Relaxed structures: Ge2SiC3

In Ge2SiC3, every Si atom was replaced by Sn or Pb. Each began in the structure of Ge2SiC3, and the atoms and the lattice relaxed within its symmetry.

Ge2SiC3 (P3m1), unstable to distortion according to a learned potential, relaxed in rev-vdW-DF2 (VASP):
{"group": "P3m1", "cell": {"a": 2.868, "c": 10.368}, "sites": [["C", "1a", 0, 0, 0.7656], ["C", "1b", "1/3", "2/3", 0.7193], ["C", "1c", "2/3", "1/3", 0.0416], ["Ge", "1a", 0, 0, 0.9599], ["Ge", "1c", "2/3", "1/3", 0.2346], ["Si", "1b", "1/3", "2/3", 0.5291]]}
